Relaxed structures: Y2Ir2In

In Y2Ir2In, every Ir atom was replaced by Cu, Rh or Pt. Each began in the structure of Y2Ir2In, and the atoms and the lattice relaxed within its symmetry.

Y2Ir2In (Immm), relaxed in PBEsol (our DFT code):
{"group": "Immm", "cell": {"a": 4.363, "b": 5.832, "c": 8.226}, "sites": [["In", "2b", 0, 0.5, 0.5], ["Ir", "4g", 0, 0.2808, 0], ["Y", "4i", 0, 0, 0.2954]]}

Y2Ir2In (Immm), relaxed in SCAN+rVV10 (VASP):
{"group": "Immm", "cell": {"a": 4.323, "b": 5.819, "c": 8.363}, "sites": [["In", "2b", 0, 0.5, 0.5], ["Ir", "4g", 0, 0.2867, 0], ["Y", "4i", 0, 0, 0.2947]]}

Y2Ir2In (Immm), relaxed in r2SCAN+D3(BJ) (our DFT code):
{"group": "Immm", "cell": {"a": 4.364, "b": 5.872, "c": 8.263}, "sites": [["In", "2b", 0, 0.5, 0.5], ["Ir", "4g", 0, 0.2811, 0], ["Y", "4i", 0, 0, 0.2955]]}

Y2Ir2In (Immm), relaxed in HISS (our DFT code):
{"group": "Immm", "cell": {"a": 4.356, "b": 5.911, "c": 8.244}, "sites": [["In", "2b", 0, 0.5, 0.5], ["Ir", "4g", 0, 0.2733, 0], ["Y", "4i", 0, 0, 0.2989]]}

Y2Ir2In (Immm), relaxed in HSE06 (our DFT code):
{"group": "Immm", "cell": {"a": 4.369, "b": 5.911, "c": 8.262}, "sites": [["In", "2b", 0, 0.5, 0.5], ["Ir", "4g", 0, 0.2757, 0], ["Y", "4i", 0, 0, 0.298]]}

Y2Ir2In (Immm), relaxed in vdW-DF2 (SIESTA):
{"group": "Immm", "cell": {"a": 4.541, "b": 6.124, "c": 8.4}, "sites": [["In", "2b", 0, 0.5, 0.5], ["Ir", "4g", 0, 0.2847, 0], ["Y", "4i", 0, 0, 0.294]]}

Y2Cu2In (Immm), relaxed in PBEsol (our DFT code):
{"group": "Immm", "cell": {"a": 4.287, "b": 5.774, "c": 8.261}, "sites": [["Cu", "4g", 0, 0.2903, 0], ["In", "2b", 0, 0.5, 0.5], ["Y", "4i", 0, 0, 0.2957]]}

Y2Cu2In (Immm), relaxed in r2SCAN+D3(BJ) (our DFT code):
{"group": "Immm", "cell": {"a": 4.329, "b": 5.765, "c": 8.298}, "sites": [["Cu", "4g", 0, 0.2909, 0], ["In", "2b", 0, 0.5, 0.5], ["Y", "4i", 0, 0, 0.2947]]}

Y2Cu2In (Immm), relaxed in HISS (our DFT code):
{"group": "Immm", "cell": {"a": 4.445, "b": 5.797, "c": 8.321}, "sites": [["Cu", "4g", 0, 0.2882, 0], ["In", "2b", 0, 0.5, 0.5], ["Y", "4i", 0, 0, 0.2939]]}

Y2Cu2In (Immm), relaxed in HSE06 (our DFT code):
{"group": "Immm", "cell": {"a": 4.432, "b": 5.822, "c": 8.315}, "sites": [["Cu", "4g", 0, 0.2894, 0], ["In", "2b", 0, 0.5, 0.5], ["Y", "4i", 0, 0, 0.294]]}

Y2Rh2In (Immm), relaxed in HISS (our DFT code):
{"group": "Immm", "cell": {"a": 4.39, "b": 5.921, "c": 8.125}, "sites": [["In", "2b", 0, 0.5, 0.5], ["Rh", "4g", 0, 0.2657, 0], ["Y", "4i", 0, 0, 0.2975]]}

Y2Rh2In (Immm), relaxed in HSE06 (our DFT code):
{"group": "Immm", "cell": {"a": 4.393, "b": 5.908, "c": 8.165}, "sites": [["In", "2b", 0, 0.5, 0.5], ["Rh", "4g", 0, 0.269, 0], ["Y", "4i", 0, 0, 0.2967]]}

Y2Pt2In (Immm), relaxed in SCAN+rVV10 (VASP):
{"group": "Immm", "cell": {"a": 4.491, "b": 5.73, "c": 8.303}, "sites": [["In", "2b", 0, 0.5, 0.5], ["Pt", "4g", 0, 0.273, 0], ["Y", "4i", 0, 0, 0.2985]]}

Y2Pt2In (Immm), relaxed in r2SCAN+D3(BJ) (our DFT code):
{"group": "Immm", "cell": {"a": 4.538, "b": 5.794, "c": 8.225}, "sites": [["In", "2b", 0, 0.5, 0.5], ["Pt", "4g", 0, 0.272, 0], ["Y", "4i", 0, 0, 0.2979]]}

Y2Pt2In (Immm), relaxed in HISS (our DFT code):
{"group": "Immm", "cell": {"a": 4.576, "b": 5.766, "c": 8.281}, "sites": [["In", "2b", 0, 0.5, 0.5], ["Pt", "4g", 0, 0.2688, 0], ["Y", "4i", 0, 0, 0.2991]]}

Y2Pt2In (Immm), relaxed in HSE06 (our DFT code):
{"group": "Immm", "cell": {"a": 4.578, "b": 5.784, "c": 8.282}, "sites": [["In", "2b", 0, 0.5, 0.5], ["Pt", "4g", 0, 0.2699, 0], ["Y", "4i", 0, 0, 0.2986]]}

Y2Pt2In (Immm), relaxed in vdW-DF2 (SIESTA) (doubtful: it relaxed to a cell whose proportions differ from the given one's by over 8%):
{"group": "Immm", "cell": {"a": 4.526, "b": 6.546, "c": 8.205}, "sites": [["In", "2b", 0, 0.5, 0.5], ["Pt", "4g", 0, 0.2893, 0], ["Y", "4i", 0, 0, 0.2903]]}

Y2Cu2In (Immm), held on the lattice of Y2Ir2In, relaxed in r2SCAN (our DFT code):
{"group": "Immm", "cell": {"a": 4.381, "b": 5.893, "c": 8.32}, "sites": [["Cu", "4g", 0, 0.2938, 0], ["In", "2b", 0, 0.5, 0.5], ["Y", "4i", 0, 0, 0.2939]]}

Y2Cu2In (Immm), held on the lattice of Y2Ir2In, relaxed in PBEsol (our DFT code):
{"group": "Immm", "cell": {"a": 4.363, "b": 5.832, "c": 8.226}, "sites": [["Cu", "4g", 0, 0.2919, 0], ["In", "2b", 0, 0.5, 0.5], ["Y", "4i", 0, 0, 0.2946]]}

Y2Cu2In (Immm), held on the lattice of Y2Ir2In, relaxed in r2SCAN+D3(BJ) (our DFT code):
{"group": "Immm", "cell": {"a": 4.365, "b": 5.872, "c": 8.263}, "sites": [["Cu", "4g", 0, 0.2935, 0], ["In", "2b", 0, 0.5, 0.5], ["Y", "4i", 0, 0, 0.2939]]}

Y2Cu2In (Immm), held on the lattice of Y2Ir2In, relaxed in HISS (our DFT code):
{"group": "Immm", "cell": {"a": 4.354, "b": 5.908, "c": 8.244}, "sites": [["Cu", "4g", 0, 0.2907, 0], ["In", "2b", 0, 0.5, 0.5], ["Y", "4i", 0, 0, 0.2941]]}

Y2Cu2In (Immm), held on the lattice of Y2Ir2In, relaxed in HSE06 (our DFT code):
{"group": "Immm", "cell": {"a": 4.368, "b": 5.911, "c": 8.262}, "sites": [["Cu", "4g", 0, 0.2914, 0], ["In", "2b", 0, 0.5, 0.5], ["Y", "4i", 0, 0, 0.2941]]}
